Relaxed structures: LiBr

Biaxial strain was applied to a sheet of LiBr in its plane. Positive strain is tensile. Only the atoms relaxed in the strained cells.

A sheet of LiBr, relaxed in PBE+D4 (VASP):
4
Lattice="4.2511 0 0 -2.1256 3.6816 0 0 0 16.5698" pbc="T T F"
Br 0 0 6.737
Li 2.126 1.227 7.224
Li 0 0 9.346
Br 2.126 1.227 9.833

A sheet of LiBr, relaxed in LAK (VASP):
4
Lattice="4.2563 0 0 -2.1281 3.686 0 0 0 16.5698" pbc="T T F"
Br 0 0 6.735
Li 2.128 1.229 7.247
Li 0 0 9.323
Br 2.128 1.229 9.835

A sheet of LiBr, +0.8% biaxial strain in its plane, relaxed in PBEsol (GPAW):
4
Lattice="4.3124 0 0 -2.1562 3.7346 0 0 0 16.5698" pbc="T T F"
Br 0 0 6.758
Li 2.156 1.245 7.217
Li 0 0 9.353
Br 2.156 1.245 9.812

A sheet of LiBr, +0.8% biaxial strain in its plane, relaxed in PBE+D4 (VASP):
4
Lattice="4.2853 0 0 -2.1426 3.7112 0 0 0 16.5698" pbc="T T F"
Br 0 0 6.747
Li 2.143 1.237 7.216
Li 0 0 9.353
Br 2.143 1.237 9.823

A sheet of LiBr, +1.6% biaxial strain in its plane, relaxed in PBEsol (GPAW):
4
Lattice="4.3466 0 0 -2.1733 3.7643 0 0 0 16.5698" pbc="T T F"
Br 0 0 6.768
Li 2.173 1.255 7.21
Li 0 0 9.36
Br 2.173 1.255 9.802

A sheet of LiBr, +1.6% biaxial strain in its plane, relaxed in PBE+D4 (VASP):
4
Lattice="4.3193 0 0 -2.1597 3.7406 0 0 0 16.5698" pbc="T T F"
Br 0 0 6.756
Li 2.16 1.247 7.21
Li 0 0 9.36
Br 2.16 1.247 9.813

A sheet of LiBr, +3.2% biaxial strain in its plane, relaxed in PBEsol (GPAW):
4
Lattice="4.415 0 0 -2.2075 3.8235 0 0 0 16.5698" pbc="T T F"
Br 0 0 6.786
Li 2.208 1.275 7.2
Li 0 0 9.37
Br 2.208 1.275 9.784

A sheet of LiBr, +3.2% biaxial strain in its plane, relaxed in PBE+D4 (VASP):
4
Lattice="4.3873 0 0 -2.1937 3.7995 0 0 0 16.5698" pbc="T T F"
Br 0 0 6.775
Li 2.194 1.267 7.201
Li 0 0 9.369
Br 2.194 1.267 9.795

A sheet of LiBr, +3.2% biaxial strain in its plane, relaxed in LAK (VASP):
4
Lattice="4.4074 0 0 -2.2037 3.8169 0 0 0 16.5698" pbc="T T F"
Br 0 0 6.782
Li 2.204 1.272 7.152
Li 0 0 9.418
Br 2.204 1.272 9.788
